Computed properties of Ga3AlSb2P2 (Cmm2)

Ga3AlSb2P2 was derived from Ga3AlN2P2 (Cmm2; itself made from Ga3AlN4 by substitution) by replacing N by Sb.

r2SCAN: meta-GGA DFT (our DFT code), gave the structure
HSE06: hybrid DFT (VASP), at the r2SCAN geometry

Computing times, on virtual CPUs of a shared AMD EPYC server
Method | k-points | One run
r2SCAN (our DFT code) | 5×5×5 | 63 s on 1 CPU
r2SCAN (VASP) | 5×5×5 | not given
mBJ (VASP) | 5×5×5 | not given
MS1 (VASP) | 5×5×5 | not given
HISS (our DFT code) | 3×3×3 | 87 s on 1 CPU
HSE06 (VASP) | 3×3×3 | not given
One run is the wall time to compute the 8-atom cell from scratch, at fixed geometry with those k-points, plus any analysis of its bands, orbitals and charges, which differs between methods.

Spin-orbit coupling is left out of the properties listed below, though the crystal holds Sb. The formation energy's elemental references include orthorhombic P. For the thermal conductivity, force constants were fitted to randomly displaced supercells, with k-meshes of their own, for the phonons' Boltzmann equation with three-phonon, four-phonon and isotope scattering. The crystal is perfect, ordered and at its 0 K volume, and conduction and scattering by electrons are left out. With r2SCAN or PBEsol, half of about 90 measured crystals came within a fifth and nine in ten within a factor of 2, not counting the softest and most anharmonic, for which no value is given. A random alloy can conduct several times less than an ordered one, and tens of times less if its masses differ widely. A learned potential lacks long-range dipole forces, and is typically 10 to 25% from DFT.

data_Ga3AlSb2P2
_symmetry_space_group_name_H-M 'Cmm2'
_symmetry_Int_Tables_number 35
_cell_length_a 8.186
_cell_length_b 8.191
_cell_length_c 5.821
_cell_angle_alpha 90
_cell_angle_beta 90
_cell_angle_gamma 90
loop_
_atom_site_label
_atom_site_fract_x
_atom_site_fract_y
_atom_site_fract_z
Sb1 0.2482 0 0.2506
Al1 0 0 0.9681
P1 0 0.2514 0.7505
Ga1 0.25 0.25 0.5259
Ga2 0 0.5 0.9778

Band gap (eV): r2SCAN gives 0.59, HSE06 gives 0.96
Formation energy (eV/atom): r2SCAN gives −0.332
Volume per atom (Å³): r2SCAN gives 24.40
Mean lattice thermal conductivity at 300 K (W/(m K)): r2SCAN gives 23.3

In r2SCAN the gap is nearly direct; the valence edge is mainly Sb p and P p; the conduction edge is mainly Ga s and P s. Local-orbital PBEsol in the program CP2K disagrees on the band gap, giving 0.17 eV. LDA in the program Quantum ESPRESSO disagrees on the band gap, giving 0.17 eV.

At 0 K, r2SCAN finds no imaginary vibration at the zone centre.